Trigonal HfWSe2Te2 from first principles

This crystal was modelled from HfPtSe2Te2 (P3m1; itself made from PtSe2 by substitution) by replacing Pt by W.

Our DFT code relaxed the cell in r2SCAN+rVV10, with our DFT code's soft PAW datasets, plane waves to 500 eV, Gaussian smearing of 0.1 eV. A copy was also relaxed with rVV10 (our DFT code).

Computing times, on virtual CPUs of a shared Intel Xeon (Granite Rapids) server
Method | k-points | One run
r2SCAN+rVV10 (our DFT code) | 11×11×3 | 3.8 min on 1 CPU
r2SCAN+rVV10 (VASP) | 11×11×3 | not given
rVV10 (our DFT code) | 11×11×3 | 97 s on 1 CPU
SCAN (VASP) | 11×11×3 | not given
One run is the wall time to compute the 6-atom cell from scratch, at fixed geometry with those k-points, plus any analysis of its bands, orbitals and charges, which differs between methods.

A machine-learned potential finds that this structure, once disturbed, distorts and gains at least 89 meV per atom. The density of states is a broadened average over interpolated bands, and can be 20% or more from the value at the Fermi level itself.

The crystal is trigonal (P3m1). Its primitive cell in POSCAR format:
HfWSe2Te2
1.0
3.6603 0 0
-1.8301 3.1699 0
0 0 13.1137
Se Te Hf W
2 2 1 1
Direct
0.6667 0.3333 0.3591
0.3333 0.6667 0.1323
0.6667 0.3333 0.8852
0.3333 0.6667 0.6245
0 0 0.4781
0 0 0.0208

Property | r2SCAN+rVV10 | rVV10
Formation energy (eV/atom) | −0.606 | −0.448
Volume per atom (Å³) | 25.36 | 26.11
Density of states at E_F (states/eV per atom) | 0.26 | 0.32

It has no band gap in r2SCAN+rVV10, and the states at the Fermi level are mainly W d and Hf d.